Relaxed structures: MgCu2SnTe4

In MgCu2SnTe4, every Sn atom was replaced by Ti or Hf. Each began in the structure of MgCu2SnTe4, and the atoms and the lattice relaxed within its symmetry.

MgCu2SnTe4 (I-42m), relaxed in r2SCAN (VASP):
{"group": "I-42m", "cell": {"a": 6.228, "c": 12.362}, "sites": [["Cu", "4d", 0, 0.5, 0.25], ["Mg", "2a", 0, 0, 0], ["Sn", "2b", 0, 0, 0.5], ["Te", "8i", 0.2498, 0.2498, 0.8598]]}

MgCu2SnTe4 (I-42m), relaxed in TM (VASP):
{"group": "I-42m", "cell": {"a": 6.176, "c": 12.226}, "sites": [["Cu", "4d", 0, 0.5, 0.25], ["Mg", "2a", 0, 0, 0], ["Sn", "2b", 0, 0, 0.5], ["Te", "8i", 0.2496, 0.2496, 0.8587]]}

MgCu2SnTe4 (I-42m), relaxed in r2SCANh (VASP):
{"group": "I-42m", "cell": {"a": 6.222, "c": 12.321}, "sites": [["Cu", "4d", 0, 0.5, 0.25], ["Mg", "2a", 0, 0, 0], ["Sn", "2b", 0, 0, 0.5], ["Te", "8i", 0.2492, 0.2492, 0.3608]]}

MgCu2SnTe4 (I-42m), relaxed in HSE06 (VASP):
{"group": "I-42m", "cell": {"a": 6.25, "c": 12.36}, "sites": [["Cu", "4d", 0, 0.5, 0.25], ["Mg", "2a", 0, 0, 0], ["Sn", "2b", 0, 0, 0.5], ["Te", "8i", 0.2483, 0.2483, 0.362]]}

MgCu2SnTe4 (I-42m), relaxed in WC (SIESTA):
{"group": "I-42m", "cell": {"a": 6.23, "c": 12.245}, "sites": [["Cu", "4d", 0, 0.5, 0.25], ["Mg", "2a", 0, 0, 0], ["Sn", "2b", 0, 0, 0.5], ["Te", "8i", 0.2487, 0.2487, 0.857]]}

MgCu2TiTe4 (I-42m), relaxed in PBEsol (VASP):
{"group": "I-42m", "cell": {"a": 6.1, "c": 12.038}, "sites": [["Cu", "4d", 0, 0.5, 0.25], ["Mg", "2a", 0, 0, 0], ["Te", "8i", 0.2371, 0.2371, 0.3647], ["Ti", "2b", 0, 0, 0.5]]}

MgCu2TiTe4 (I-42m), relaxed in HSE06 (VASP):
{"group": "I-42m", "cell": {"a": 6.177, "c": 12.107}, "sites": [["Cu", "4d", 0, 0.5, 0.25], ["Mg", "2a", 0, 0, 0], ["Te", "8i", 0.237, 0.237, 0.3682], ["Ti", "2b", 0, 0, 0.5]]}

MgCu2TiTe4 (I-42m), relaxed in WC (SIESTA):
{"group": "I-42m", "cell": {"a": 6.151, "c": 11.89}, "sites": [["Cu", "4d", 0, 0.5, 0.25], ["Mg", "2a", 0, 0, 0], ["Te", "8i", 0.2369, 0.2369, 0.3644], ["Ti", "2b", 0, 0, 0.5]]}

MgCu2HfTe4 (I-42m), relaxed in PBEsol (VASP):
{"group": "I-42m", "cell": {"a": 6.168, "c": 12.236}, "sites": [["Cu", "4d", 0, 0.5, 0.25], ["Hf", "2b", 0, 0, 0.5], ["Mg", "2a", 0, 0, 0], ["Te", "8i", 0.2454, 0.2454, 0.3619]]}

MgCu2HfTe4 (I-42m), relaxed in TM (VASP):
{"group": "I-42m", "cell": {"a": 6.173, "c": 12.181}, "sites": [["Cu", "4d", 0, 0.5, 0.25], ["Hf", "2b", 0, 0, 0.5], ["Mg", "2a", 0, 0, 0], ["Te", "8i", 0.2465, 0.2465, 0.3624]]}

MgCu2HfTe4 (I-42m), relaxed in r2SCANh (VASP):
{"group": "I-42m", "cell": {"a": 6.227, "c": 12.284}, "sites": [["Cu", "4d", 0, 0.5, 0.25], ["Hf", "2b", 0, 0, 0.5], ["Mg", "2a", 0, 0, 0], ["Te", "8i", 0.2457, 0.2457, 0.3644]]}

MgCu2HfTe4 (I-42m), relaxed in HSE06 (VASP):
{"group": "I-42m", "cell": {"a": 6.253, "c": 12.341}, "sites": [["Cu", "4d", 0, 0.5, 0.25], ["Hf", "2b", 0, 0, 0.5], ["Mg", "2a", 0, 0, 0], ["Te", "8i", 0.2454, 0.2454, 0.3655]]}

MgCu2HfTe4 (I-42m), relaxed in WC (SIESTA):
{"group": "I-42m", "cell": {"a": 6.207, "c": 12.111}, "sites": [["Cu", "4d", 0, 0.5, 0.25], ["Hf", "2b", 0, 0, 0.5], ["Mg", "2a", 0, 0, 0], ["Te", "8i", 0.2445, 0.2445, 0.3621]]}
